Hf2MoCN2 (Imm2)

Hf2MoCN2 was derived from Hf2ZrCN2 (Imm2; itself made from HfN by substitution) by replacing Zr by Mo.

Method
VASP relaxed the cell in PBE, with PBE PAW potentials (C, N, Mo_sv, Hf_pv), a 520 eV cutoff, Gaussian smearing of 0.1 eV. A copy was also relaxed with the machine-learned potential PET-OMat-S.

Computing times, on virtual CPUs of a shared server
Method | k-points | One run
PBE (VASP) | 12×12×12 | 4.1 min on 1 CPU
r2SCAN (VASP) | 12×12×12 | 3.2 min on 4 CPUs
PET-OMat-S | n/a | under 1 s on 1 CPU
One run is the wall time to compute the 6-atom cell from scratch, at fixed geometry with those k-points, plus any analysis of its bands, orbitals and charges, which differs between methods.

The density of states is a broadened average over interpolated bands, and can be 20% or more from the value at the Fermi level itself. The formation energy's elemental references include diamond-cubic C.

Structure
The crystal is orthorhombic (Imm2). Its primitive cell in POSCAR format:
Hf2MoCN2
1.0
-3.1787 0 0
0 4.5031 0
1.5893 -2.2515 -4.8091
C N Mo Hf
1 2 1 2
Direct
0.6661 0.1661 0.3322
0.0066 0.5066 0.0132
0.3352 0.8352 0.6704
0.3157 0.3157 0.6314
0.0039 0.0039 0.0077
0.6725 0.6725 0.345

Properties
Property | PBE | PET-OMat-S
Formation energy (eV/atom) | −1.103 | −1.142
Volume per atom (Å³) | 11.47 | 11.43
Bulk modulus (GPa) | n/a | 257
Density of states at E_F (states/eV per atom) | 0.39 | n/a

It has no band gap in PBE, and the states at the Fermi level are mainly Mo d.

Stability
At 0 K, PET-OMat-S finds no imaginary vibration in a supercell of 24 atoms.